Crystal record: Gd4CoAl (F-43m)

The starting structure is that of MgHo4Co (F-43m), with Ho replaced by Gd, and Mg replaced by Al.

Method
VASP relaxed the atoms and the lattice in PBE+U, with PBE PAW potentials (Al, Co, Gd), a 520 eV cutoff, Gaussian smearing of 0.1 eV, U = 6 eV on Gd f and 4×4×4 k-points along the computed cell's own vectors. The spins are collinear and spin–orbit coupling is left out, so no moment has an orbital part. An atom's moment is the part within a sphere round it, so the atoms' moments needn't add up to the cell's. In a test, such moments on V to Ni lay typically 0.2 to 0.4 μB from measured ordered moments.

Computing times, on virtual CPUs of a shared Intel Xeon server
Method | k-points | Work | Runs | Total CPU time
PBE+U (VASP) | 4×4×4 | 1 cell of 24 atoms, relaxed | 3 | 29 h
A total includes any relaxation, mostly from another method's geometry, and further runs for band edges, spin states, other properties or references, whose cells and meshes can differ.

The PBE+U formation energy is against the pure elements, each relaxed by the same method, and has no fitted corrections. In a test on known compounds, such values lay typically 0.05 eV per atom from measured enthalpies, and over 0.18 in one case of ten. It doesn't show whether the crystal is stable against other compounds.

Structure
The crystal is cubic (F-43m). Its 24-atom cell in JSON:
{"lattice_angstrom": [[0.0, 6.7489, 6.7489], [6.7489, 0.0, 6.7489], [6.7489, 6.7489, 0.0]], "species": ["Al", "Al", "Al", "Al", "Co", "Co", "Co", "Co", "Gd", "Gd", "Gd", "Gd", "Gd", "Gd", "Gd", "Gd", "Gd", "Gd", "Gd", "Gd", "Gd", "Gd", "Gd", "Gd"], "fractional": [[0.7734, 0.0755, 0.0755], [0.0755, 0.7734, 0.0755], [0.0755, 0.0755, 0.7734], [0.0755, 0.0755, 0.0755], [0.0794, 0.6402, 0.6402], [0.6402, 0.0794, 0.6402], [0.6402, 0.6402, 0.0794], [0.6402, 0.6402, 0.6402], [0.4536, 0.8488, 0.8488], [0.8488, 0.4536, 0.8488], [0.8488, 0.8488, 0.4536], [0.8488, 0.8488, 0.8488], [0.3063, 0.6937, 0.6937], [0.6937, 0.3063, 0.3063], [0.3063, 0.6937, 0.3063], [0.6937, 0.3063, 0.6937], [0.3063, 0.3063, 0.6937], [0.6937, 0.6937, 0.3063], [0.4378, 0.0622, 0.0622], [0.0622, 0.4378, 0.4378], [0.4378, 0.0622, 0.4378], [0.0622, 0.4378, 0.0622], [0.4378, 0.4378, 0.0622], [0.0622, 0.0622, 0.4378]]}

Spin moments in μB, in the same order of atoms:
PBE+U: −0.02 −0.02 −0.02 −0.02 −0.53 −0.53 −0.53 −0.53 7.02 7.02 7.02 7.02 7.00 7.00 7.00 7.00 7.00 7.00 7.06 7.06 7.06 7.06 7.06 7.06

Results
Net spin moment of the 24-atom cell: PBE+U gives 118.24 μB
Formation energy: PBE+U gives −0.210 eV/atom
Volume: PBE+U gives 25.62 Å³ per atom

In PBE+U the state given has antiparallel spins that don't cancel, and no gap or one of under 0.1 eV. Its spins started with sizes of 2.5 μB on Co and 7 μB on Gd. The crystal was first relaxed from a start with the spin of Gd opposed to those of the 3d metals, and one other pattern of signs was then tried at that geometry. That ended with much the same moments as the first. An order that wasn't tried may lie lower. The relaxation kept the symmetry of the atoms and their starting spins. Any distortions of under 0.02 Å were then averaged out.